Relaxed structures from a DFT study of interstitial F in MoSe2 (P63/mmc)

They can include metastable forms and reference structures, such as a clean host or a free molecule. Learned potentials proposed many of the starting structures, and made any amorphous part.

A periodic cell (FMo18Se36, net moment 1 μB), relaxed in DD-RSH-CAM:
55
Lattice="9.916 0 0 4.958 8.5875 0 0 0 13.0926" pbc="T T T"
Se 1.684 0.921 1.705
Se 4.994 0.935 1.694
Se 8.294 0.939 1.689
Se 3.356 3.809 1.707
Se 6.642 3.806 1.707
Se 9.928 3.809 1.707
Se 4.994 6.659 1.706
Se 8.288 6.658 1.707
Se 11.599 6.655 1.688
Mo 3.327 1.891 3.324
Mo 6.637 1.886 3.329
Mo 9.944 1.889 3.326
Mo 11.595 4.744 3.325
Mo 9.945 7.611 3.328
Mo 13.242 7.613 3.325
Mo 4.988 4.753 3.356
Mo 8.284 4.754 3.355
Mo 6.637 7.61 3.354
Se 1.683 0.948 4.965
Se 4.988 0.939 4.956
Se 8.293 0.937 4.956
Se 3.33 3.798 4.967
Se 6.64 3.792 4.978
Se 9.95 3.799 4.966
Se 4.976 6.673 4.975
Se 8.302 6.672 4.976
Se 11.599 6.662 4.957
Se 6.637 1.902 8.139
Se 9.948 1.891 8.143
Se 11.599 4.745 8.144
Se 9.934 7.608 8.137
Se 13.264 7.606 8.137
Se 3.33 1.89 8.151
Se 4.993 4.753 8.158
Se 8.293 4.752 8.16
Se 6.639 7.611 8.156
Mo 1.679 0.941 9.784
Mo 4.996 0.935 9.763
Mo 8.292 0.939 9.757
Mo 3.338 3.806 9.786
Mo 6.645 3.805 9.79
Mo 9.958 3.798 9.786
Mo 4.997 6.663 9.789
Mo 8.295 6.666 9.788
Mo 11.6 6.669 9.755
Se 3.351 1.875 11.399
Se 6.641 1.883 11.41
Se 9.925 1.881 11.405
Se 4.984 4.753 11.427
Se 8.299 4.752 11.424
Se 11.599 4.772 11.404
Se 6.637 7.621 11.425
Se 9.954 7.617 11.408
Se 13.242 7.619 11.405
F 1.696 2.852 13.085
